Relaxed structures: BiSb3

Films of BiSb3 with (11-20) faces were cut to different thicknesses. Each has the bulk's composition, and bare surfaces. The in-plane lattice was held at the bulk's, and all atoms relaxed.

The (11-20) surface of BiSb3 (R3m), 8.7 Å film, relaxed in PBEsol (VASP):
16
Lattice="7.9041 -0.0181 0 -2.4077 7.1891 0 0 0 19.5541" pbc="T T F"
Sb 6.42 0.927 6.318
Sb 1.428 4.587 6.285
Bi -0.987 6.221 6.89
Sb 4.16 2.589 6.971
Bi 0.186 2.647 8.194
Sb 2.908 6.206 8.199
Sb 2.608 0.958 8.824
Sb 5.263 4.549 8.807
Sb 6.467 0.955 10.747
Sb 1.404 4.553 10.73
Sb 4.112 2.612 11.355
Bi -1.018 6.242 11.361
Sb 2.956 6.184 12.583
Bi 0.217 2.626 12.664
Sb 5.216 4.521 13.236
Sb 2.632 0.992 13.269
